Relaxed structures: LaY2LuO6

In LaY2LuO6, every Lu atom was replaced by Al or Sc. Each began in the structure of LaY2LuO6, and the atoms and the lattice relaxed within its symmetry.

LaY2ScO6 (Cm), unstable to distortion according to a learned potential, relaxed in PBE (VASP):
{"group": "Cm", "cell": {"a": 13.446, "b": 3.491, "c": 6.715, "beta": 115.67}, "sites": [["La", "2a", 0.1114, 0, 0.4656], ["O", "2a", 0.0146, 0.5, 0.5932], ["O", "2a", 0.1545, 0.5, 0.281], ["O", "2a", 0.1886, 0, 0.8977], ["O", "2a", 0.3058, 0, 0.6353], ["O", "2a", 0.389, 0.5, 0.2198], ["O", "2a", 0.4822, 0.5, 0.923], ["Sc", "2a", 0.1065, 0.5, 0.9414], ["Y", "2a", 0.3711, 0, 0.0037], ["Y", "2a", 0.3762, 0.5, 0.5393]]}

LaY2ScO6 (Cm), held on the lattice of LaY2LuO6, relaxed in PBE (VASP):
{"group": "Cm", "cell": {"a": 13.484, "b": 3.545, "c": 6.76, "beta": 116.25}, "sites": [["La", "2a", 0.1109, 0, 0.4649], ["O", "2a", 0.0156, 0.5, 0.5953], ["O", "2a", 0.1499, 0.5, 0.2789], ["O", "2a", 0.1895, 0, 0.9], ["O", "2a", 0.3061, 0, 0.6338], ["O", "2a", 0.3899, 0.5, 0.22], ["O", "2a", 0.4812, 0.5, 0.92], ["Sc", "2a", 0.1078, 0.5, 0.9413], ["Y", "2a", 0.3722, 0, 0.0043], ["Y", "2a", 0.3769, 0.5, 0.5415]]}
